Relaxed structures: HfZr2TiO8

One point defect at a time was put into HfZr2TiO8: O vacancy (4-fold site); Ti interstitial; H interstitial. The perfect cell has 24 atoms. Its lattice was held, and the atoms relaxed.

A neutral O vacancy (4-fold site) in HfZr2TiO8 (I-42m), 24-atom cell, relaxed in PBE (VASP):
23
Lattice="-2.531 2.531 -5.2557 2.531 -2.531 -5.2557 -5.0621 -5.0621 0" pbc="T T T"
O -3.621 -3.613 -8.875
O -1.449 -1.441 -8.875
Zr -5.048 -2.517 -7.876
Zr -2.545 -0.014 -7.876
O -0.976 0.976 -7.031
O -1.04 -4.022 -6.937
O -4.031 -1.031 -6.886
O 1.098 -1.098 -6.798
O -3.665 -3.655 -6.208
O -1.407 -1.397 -6.208
Hf -0.006 -5.056 -5.267
Ti -2.534 -2.528 -5.257
Hf -0.039 0.039 -5.272
Ti 2.446 -2.446 -5.211
O -1.4 -3.663 -4.294
O -3.666 -1.396 -4.296
O -1.409 1.409 -4.307
O -4.04 -4.083 -3.61
O -0.979 -1.022 -3.61
Zr -5.067 -2.563 -2.632
Zr -2.499 0.005 -2.632
O -3.937 -3.918 -0.935
O -1.144 -1.125 -0.935

A neutral Ti interstitial in HfZr2TiO8 (I-42m), 24-atom cell, relaxed in PBE (VASP):
25
Lattice="-2.531 2.531 -5.2557 2.531 -2.531 -5.2557 -5.0621 -5.0621 0" pbc="T T T"
O -3.528 -3.663 -9.089
O -1.426 -1.335 -8.949
Zr -2.489 -5.002 -7.786
Zr -2.489 0.06 -7.79
O -6.03 -3.855 -6.884
O -1.017 -3.829 -6.884
O -4.011 -1.088 -6.884
O 1.1 -1.114 -6.884
O -3.587 -3.663 -6.351
O -1.412 -1.254 -6.33
Ti -2.559 -7.51 -5.318
Hf 0.065 -4.843 -5.312
Ti -5.02 -2.471 -5.34
Ti -2.42 -2.495 -5.318
Hf 0.018 -0.1 -5.312
O -3.628 -6.348 -4.274
O -1.351 -3.657 -4.274
O -3.578 -1.261 -4.338
O -1.401 1.38 -4.338
O -3.982 -3.811 -3.833
O -1.021 -1.076 -3.693
Zr -2.489 -5.002 -2.906
Zr -2.489 0.06 -2.796
O -3.923 -3.811 -1.095
O -1.036 -1.158 -1.074

A neutral H interstitial in HfZr2TiO8 (I-42m), 24-atom cell, spin-polarized, relaxed in PBE (VASP):
25
Lattice="-2.531 2.531 -5.2557 2.531 -2.531 -5.2557 -5.0621 -5.0621 0" pbc="T T T"
O -1.382 -1.645 -8.873
O -3.552 -3.689 -8.835
Zr -4.927 -2.543 -7.87
Zr -2.366 -0.033 -7.936
O -3.962 -0.952 -6.983
O -3.909 -6.043 -6.858
O -6.139 -3.89 -6.855
O -1.069 -3.842 -6.885
O -1.299 -1.226 -6.313
O -3.701 -3.584 -6.147
Ti -2.158 -2.613 -5.416
Ti -7.459 -2.525 -5.26
Hf -4.971 0.048 -5.297
Hf -4.982 -5.047 -5.226
H -4.202 -2.349 -5.06
O -3.788 -1.651 -4.469
O -1.312 -3.827 -4.286
O -6.385 -3.732 -4.251
O 1.394 -1.488 -4.293
O -1.099 -1.183 -3.693
O -4.001 -4.126 -3.521
Zr -4.946 -2.559 -2.599
Zr -2.305 0.063 -2.592
O -1.146 -1.042 -0.959
O -3.858 -3.798 -0.916
